TaV3O8 (Amm2)

The starting structure is that of VO2 (Cmcm), with 1/4 of the V replaced by Ta in one ordered arrangement.

PBEsol: plane-wave DFT (VASP), gave the structure
MACE-MPA-0: machine-learned potential, relaxed for itself
r2SCAN: meta-GGA DFT (VASP), at the PBEsol geometry
LDA: plane-wave DFT (Quantum ESPRESSO), at the PBEsol geometry

Computing times, on virtual CPUs of a shared server
Method | k-points | One run
PBEsol (VASP) | 6×7×7 | not given
LDA (Quantum ESPRESSO) | 6×7×7 | 2.9 min on 16 CPUs
r2SCAN (VASP) | 6×7×7 | not given
HSEsol (VASP) | 3×4×4 | not given
MACE-MPA-0 | n/a | under 1 s on 1 CPU
One run is the wall time to compute the 12-atom cell from scratch, at fixed geometry with those k-points, plus any analysis of its bands, orbitals and charges, which differs between methods.

The density of states is a broadened average over interpolated bands, and can be 20% or more from the value at the Fermi level itself. PBEsol often misses the gap of magnetic compounds like this one. The spins were started parallel, and another order may lie lower. The k-mesh alone can make changes of about 3% in the density of states, so its trend here is hardly resolved.

Orthorhombic, Amm2 (No. 38), with a = 5.917 Å, b = 5.721 Å, c = 8.500 Å
O 4c (0.259, 0, 0.774), 4e (1/2, 0.223, 0.017), 4d (0, 0.259, 0.479), 4c (0.222, 0, 0.229)
V 4c (0.235, 0, 0.002), 2a (0, 0, 0.352)
Ta 2b (1/2, 0, 0.644)

Property | Method and value
Formation energy (eV/atom) | PBEsol gives −2.446
Spin moment per atom (μB) | PBEsol gives 0.33, r2SCAN gives 0.33, LDA gives 0.32
Volume per atom (Å³) | PBEsol gives 11.99, MACE-MPA-0 gives 13.14
Bulk modulus (GPa) | MACE-MPA-0 gives 78
Density of states within 0.4 eV of E_F (states/eV per atom) | PBEsol gives 0.40, r2SCAN gives 0.30, LDA gives 0.47

It has no band gap in PBEsol, and the states at the Fermi level are mainly V d.

At 0 K, MACE-MPA-0 finds no imaginary vibration in a supercell of 48 atoms.